Relaxed structures: Ru2GeSi

A uniaxial stress strained Ru2GeSi along [010]. Positive strain is tensile. The atoms and the rest of the lattice relaxed, so that the only stress is the imposed one.

Ru2GeSi (P21), -1.6% uniaxial strain along [010], relaxed in PBE (GPAW):
{"group": "P2_1", "cell": {"a": 4.837, "b": 4.739, "c": 4.852, "beta": 90.91}, "sites": [["Ge", "2a", 0.334, 0.6583, 0.9111], ["Ru", "2a", 0.1283, 0.1304, 0.8724], ["Ru", "2a", 0.3671, 0.872, 0.3813], ["Si", "2a", 0.1641, 0.3393, 0.4177]]}

Ru2GeSi (P21), -0.8% uniaxial strain along [010], relaxed in PBE (GPAW):
{"group": "P2_1", "cell": {"a": 4.822, "b": 4.778, "c": 4.839, "beta": 90.93}, "sites": [["Ge", "2a", 0.3349, 0.6596, 0.9111], ["Ru", "2a", 0.1276, 0.1299, 0.8732], ["Ru", "2a", 0.368, 0.8728, 0.3822], ["Si", "2a", 0.1631, 0.3377, 0.4175]]}

Ru2GeSi (P21), +0.8% uniaxial strain along [010], relaxed in PBE (GPAW):
{"group": "P2_1", "cell": {"a": 4.795, "b": 4.855, "c": 4.81, "beta": 90.99}, "sites": [["Ge", "2a", 0.3372, 0.6626, 0.911], ["Ru", "2a", 0.1259, 0.1289, 0.8748], ["Ru", "2a", 0.3698, 0.8741, 0.384], ["Si", "2a", 0.1608, 0.3344, 0.417]]}

Ru2GeSi (P21), +1.6% uniaxial strain along [010], relaxed in PBE (GPAW):
{"group": "P2_1", "cell": {"a": 4.783, "b": 4.893, "c": 4.795, "beta": 91.01}, "sites": [["Ge", "2a", 0.3385, 0.6642, 0.9109], ["Ru", "2a", 0.1249, 0.1284, 0.8756], ["Ru", "2a", 0.3708, 0.8747, 0.3849], ["Si", "2a", 0.1595, 0.3327, 0.4167]]}

Ru2GeSi (P21), +1.6% uniaxial strain along [010], other dimensions held, relaxed in PBE (GPAW):
{"group": "P2_1", "cell": {"a": 4.807, "b": 4.893, "c": 4.824, "beta": 90.96}, "sites": [["Ge", "2a", 0.3376, 0.664, 0.9115], ["Ru", "2a", 0.1244, 0.1275, 0.874], ["Ru", "2a", 0.3713, 0.8755, 0.3834], ["Si", "2a", 0.1606, 0.333, 0.4175]]}
